CdYAsSe (R3m)

CdYAsSe was modelled from CdInAsSe (R3m) by replacing In by Y.

Method
Our DFT code relaxed the cell in r2SCAN, with our DFT code's soft PAW datasets, plane waves to 500 eV, Gaussian smearing of 0.02 eV. A copy was also relaxed with the hybrid HSE06 (our DFT code) and PBEsol (our DFT code).

Computing times, on virtual CPUs of a shared AMD EPYC server
Method | k-points | One run
r2SCAN (our DFT code) | 7×7×7 | 52 s on 1 CPU
r2SCAN (GPAW) | 7×7×7 | not given
PBEsol (our DFT code) | 7×7×7 | 31 s on 1 CPU
r2SCAN+rVV10 (our DFT code) | 7×7×7 | 23 s on 1 CPU
LMBJ (VASP) | 7×7×7 | not given
HSE06 (our DFT code) | 4×4×4 | 75 s on 1 CPU
HISS+SOC (our DFT code) | 4×4×4 | 5.9 min on 2 CPUs
RPA@r2SCAN (VASP) | n/a | not given
One run is the wall time to compute the 4-atom cell from scratch, at fixed geometry with those k-points, plus any analysis of its bands, orbitals and charges, which differs between methods. Semilocal runs correct the energies, forces and stresses of HSE06 (our DFT code) and HISS+SOC (our DFT code) for a coarse k-mesh, and a single run's time leaves them out. The RPA's time for a cell covers about twenty starts of its program, on the primitive cell and several k-meshes, which count as one run.

The HSE06 k-mesh is coarse, which can put its gap about 0.1 eV off.

Properties
Property | Method and value
Band gap (eV) | r2SCAN gives 1.34, HSE06 gives 1.72, PBEsol gives 0.81
Formation energy (eV/atom) | r2SCAN gives −1.026, HSE06 gives −1.010, PBEsol gives −0.763
Volume per atom (Å³) | r2SCAN gives 31.51, HSE06 gives 31.65, PBEsol gives 30.60
Bulk modulus (GPa) | PBEsol gives 48
Harmonic-mean electron mass (m_e) | r2SCAN gives 0.194, HSE06 gives 0.191, PBEsol gives 0.162
Harmonic-mean hole mass (m_e) | r2SCAN gives 1.49, HSE06 gives 1.40, PBEsol gives 1.40

In r2SCAN the gap is indirect; the valence edge is mainly As p.

Stability
At 0 K, r2SCAN finds no imaginary vibration at the zone centre, though PBEsol finds a vibration that is very soft or unstable. The RPA's numerical error is about 5 meV per atom in a crystal with a clear gap and 15 in one without, or at times three times that, so it doesn't resolve smaller differences. In RPA@r2SCAN (VASP), at the r2SCAN geometry, this crystal's formation energy from the elements is −0.935 eV/atom.

Structure
The crystal is trigonal (R3m). Its primitive cell in JSON:
{"lattice_angstrom": [[0.0, 2.2359, -3.8726], [0.0, 2.2359, 3.8726], [7.2788, -2.2359, -1.2909]], "species": ["As", "Se", "Cd", "Y"], "fractional": [[0.1205, 0.2409, 0.3614], [0.624, 0.2481, 0.8721], [0.0012, 0.0023, 0.0035], [0.4968, 0.9937, 0.4905]]}

Y has 3 As at 2.75 and 1 Se at 2.78 Å; Cd has 1 As at 2.61 and 3 Se at 2.75 Å.